Relaxed structures: Ba2TeSeO6

In Ba2TeSeO6, every Ba atom was replaced by Ca, Sr or Pb. Each began in the structure of Ba2TeSeO6, and the atoms and the lattice relaxed within its symmetry.

Ca2TeSeO6 (Pm), unstable to distortion according to a learned potential, relaxed in PBEsol (VASP):
{"group": "Pm", "cell": {"a": 4.147, "b": 5.509, "c": 6.505, "beta": 107.23}, "sites": [["Ca", "1a", 0.3375, 0, 0.6633], ["Ca", "1b", 0.6643, 0.5, 0.3268], ["O", "1a", 0.5908, 0, 0.0988], ["O", "1b", 0.3653, 0.5, 0.9191], ["O", "2c", 0.1824, 0.2509, 0.3386], ["O", "2c", 0.8314, 0.2602, 0.6671], ["Se", "1b", 0.9352, 0.5, 0.8495], ["Te", "1a", 0.0794, 0, 0.1311]]}

Pb2TeSeO6 (Pm), held on the lattice of Ba2TeSeO6, relaxed in PBEsol (VASP):
{"group": "Pm", "cell": {"a": 4.592, "b": 5.789, "c": 6.911, "beta": 106.63}, "sites": [["O", "1a", 0.6951, 0, 0.1021], ["O", "1b", 0.2656, 0.5, 0.9134], ["O", "2c", 0.2315, 0.2358, 0.3407], ["O", "2c", 0.7903, 0.2723, 0.6679], ["Pb", "1a", 0.3806, 0, 0.6711], ["Pb", "1b", 0.6182, 0.5, 0.3153], ["Se", "1b", 0.8792, 0.5, 0.8406], ["Te", "1a", 0.1177, 0, 0.1404]]}
